Relaxed structures: Na2Mn2AsSb

The amount of Cu in Na2Mn2AsSb was varied, by putting it in place of one Mn atom in cells of 24 and 12 atoms. In each cell the atoms and the lattice relaxed.

Na2Mn2AsSb (P4mm), spin-polarized, not the ground state, relaxed in PBEsol (VASP):
{"group": "P4mm", "cell": {"a": 3.918, "c": 7.55}, "sites": [["As", "1b", 0.5, 0.5, 0.2014], ["Mn", "2c", 0, 0.5, 0.0164], ["Na", "1a", 0, 0, 0.3453], ["Na", "1b", 0.5, 0.5, 0.6281], ["Sb", "1a", 0, 0, 0.7924]]}

Cu substituting for Mn in Na2Mn2AsSb (P4mm), 25% Cu, spin-polarized, not the ground state, relaxed in PBEsol (VASP):
12
Lattice="-4.1487 4.1736 0 -4.1487 -4.1736 0 4.1487 0 7.2526" pbc="T T T"
Mn -4.149 -2.087 0.11
Cu -6.223 0 0.118
Mn -2.074 0 0.102
Mn -4.149 2.087 0.11
As -2.074 -2.09 1.491
As -2.074 2.09 1.491
Na -4.186 0 2.487
Na 0.038 0 2.487
Na -2.074 -2.078 4.605
Na -2.074 2.078 4.605
Sb -4.132 0 5.701
Sb -0.016 0 5.701
